Ti3WRu4 (Pmmm)

Ti3WRu4 was built from Ti3NbRu4 (Pmmm) by replacing Nb by W.

The DFT code relaxed the cell in r2SCAN, with the DFT code's soft PAW datasets, plane waves to 500 eV, Gaussian smearing of 0.1 eV. A copy was also relaxed with the hybrid HSE06 and PBEsol.

Computing times, on virtual CPUs of a shared Intel Xeon server
Method | k-points | One run
r2SCAN | 13×9×5 | 2.1 min on 1 CPU
PBEsol | 13×9×5 | 82 s on 1 CPU
r2SCAN+SOC | 13×9×5 | 3.3 min on 2 CPUs
HSE06 | 11×7×4 | 85 s on 6 CPUs
One run is the wall time to compute the 8-atom cell from scratch, at fixed geometry with those k-points, plus any analysis of its bands, orbitals and charges, which differs between methods.

HSE06 tends to make a metal's bands too wide and its moments too large, so a GGA is often nearer to measurement. The density of states is a broadened average over interpolated bands, and can be 20% or more from the value at the Fermi level itself.

Property | Method and value
Formation energy (eV/atom) | r2SCAN gives −0.549, HSE06 gives −0.665, PBEsol gives −0.483
Volume per atom (Å³) | r2SCAN gives 14.52, HSE06 gives 14.34, PBEsol gives 14.27
Bulk modulus (GPa) | PBEsol gives 255
Density of states at E_F (states/eV per atom) | r2SCAN gives 0.80, HSE06 gives 0.47, PBEsol gives 0.88
Shear modulus (GPa) | PBEsol gives 91

It has no band gap in r2SCAN, and the states at the Fermi level are mainly Ru d, Ti d and W d. It has none in HSE06 either. The machine-learned potential PET-MAD-S 1.6 disagrees on the bulk modulus, giving 176 GPa.

At 0 K, PBEsol finds it unstable, with imaginary vibration at the zone centre (down to 69i cm⁻¹).

The crystal is orthorhombic (Pmmm). Its primitive cell in JSON:
{"lattice_angstrom": [[3.047, 0.0, 0.0], [0.0, 4.3651, 0.0], [0.0, 0.0, 8.7314]], "species": ["Ti", "Ti", "Ti", "W", "Ru", "Ru", "Ru", "Ru"], "fractional": [[0.0, 0.0, 0.0], [0.0, 0.5, 0.2493], [0.0, 0.5, 0.7507], [0.0, 0.0, 0.5], [0.5, 0.5, 0.0], [0.5, 0.5, 0.5], [0.5, 0.0, 0.2469], [0.5, 0.0, 0.7531]]}